Relaxed structures: Sc3In3WO12

In Sc3In3WO12, every In atom was replaced by Al or Ga. Each began in the structure of Sc3In3WO12, and the atoms and the lattice relaxed within its symmetry.

Sc3In3WO12 (R3), relaxed in PBEsol (VASP):
{"group": "R3", "cell": {"a": 9.374, "c": 8.84}, "sites": [["In", "9b", 0.1158, 0.4217, 0.0249], ["O", "9b", 0.0152, 0.8377, 0.8753], ["O", "9b", 0.0158, 0.7942, 0.3999], ["O", "9b", 0.1458, 0.4528, 0.2775], ["O", "9b", 0.1781, 0.4788, 0.7817], ["Sc", "9b", 0.0412, 0.7837, 0.6431], ["W", "3a", 0, 0, 0.9931]]}

Sc3In3WO12 (R3), relaxed in r2SCAN (VASP):
{"group": "R3", "cell": {"a": 9.405, "c": 8.87}, "sites": [["In", "9b", 0.1164, 0.4214, 0.0244], ["O", "9b", 0.0159, 0.8383, 0.8764], ["O", "9b", 0.0163, 0.7953, 0.3992], ["O", "9b", 0.1443, 0.452, 0.2769], ["O", "9b", 0.1776, 0.4801, 0.7818], ["Sc", "9b", 0.0398, 0.7842, 0.6434], ["W", "3a", 0, 0, 0.9937]]}

Sc3Al3WO12 (R3), relaxed in PBEsol (VASP):
{"group": "R3", "cell": {"a": 9.045, "c": 8.335}, "sites": [["Al", "9b", 0.1256, 0.4467, 0.0238], ["O", "9b", 0.0092, 0.8318, 0.8739], ["O", "9b", 0.0099, 0.815, 0.391], ["O", "9b", 0.1187, 0.4264, 0.2663], ["O", "9b", 0.1835, 0.4745, 0.7997], ["Sc", "9b", 0.0407, 0.7832, 0.642], ["W", "3a", 0, 0, 0.0102]]}

Sc3Ga3WO12 (R3), relaxed in HSE06 (VASP):
{"group": "R3", "cell": {"a": 9.181, "c": 8.491}, "sites": [["Ga", "9b", 0.1261, 0.4474, 0.0212], ["O", "9b", 0.0081, 0.8068, 0.3959], ["O", "9b", 0.0082, 0.8341, 0.873], ["O", "9b", 0.1196, 0.427, 0.2679], ["O", "9b", 0.1915, 0.0527, 0.1272], ["Sc", "9b", 0.0476, 0.7841, 0.6463], ["W", "3a", 0, 0, 0.0058]]}

Sc3Ga3WO12 (R3), relaxed in r2SCAN (VASP):
{"group": "R3", "cell": {"a": 9.184, "c": 8.505}, "sites": [["Ga", "9b", 0.1247, 0.4451, 0.0221], ["O", "9b", 0.0083, 0.807, 0.3947], ["O", "9b", 0.0088, 0.8338, 0.8732], ["O", "9b", 0.1221, 0.4292, 0.2685], ["O", "9b", 0.1897, 0.4744, 0.7939], ["Sc", "9b", 0.0457, 0.7836, 0.6455], ["W", "3a", 0, 0, 0.0062]]}

Sc3Ga3WO12 (R3), held on the lattice of Sc3In3WO12, relaxed in HSE06 (VASP):
{"group": "R3", "cell": {"a": 9.39, "c": 8.853}, "sites": [["Ga", "9b", 0.1338, 0.4637, 0.0006], ["O", "9b", 0.0024, 0.8094, 0.3979], ["O", "9b", 0.0046, 0.8323, 0.876], ["O", "9b", 0.1214, 0.425, 0.2849], ["O", "9b", 0.1865, 0.0574, 0.1241], ["Sc", "9b", 0.055, 0.7923, 0.6506], ["W", "3a", 0, 0, 0.998]]}

Sc3Ga3WO12 (R3), held on the lattice of Sc3In3WO12, relaxed in PBEsol (VASP):
{"group": "R3", "cell": {"a": 9.374, "c": 8.84}, "sites": [["Ga", "9b", 0.1323, 0.4593, 0.007], ["O", "9b", 0.0044, 0.8079, 0.3989], ["O", "9b", 0.0051, 0.8323, 0.8744], ["O", "9b", 0.1194, 0.4249, 0.2778], ["O", "9b", 0.1892, 0.0598, 0.1253], ["Sc", "9b", 0.0548, 0.7895, 0.6499], ["W", "3a", 0, 0, 0.0003]]}

Sc3Ga3WO12 (R3), held on the lattice of Sc3In3WO12, relaxed in r2SCAN (VASP):
{"group": "R3", "cell": {"a": 9.405, "c": 8.871}, "sites": [["Ga", "9b", 0.1331, 0.4613, 0.0031], ["O", "9b", 0.0035, 0.8091, 0.3978], ["O", "9b", 0.0054, 0.8323, 0.8758], ["O", "9b", 0.1212, 0.4255, 0.2818], ["O", "9b", 0.1877, 0.057, 0.125], ["Sc", "9b", 0.0536, 0.7909, 0.6501], ["W", "3a", 0, 0, 0.9994]]}
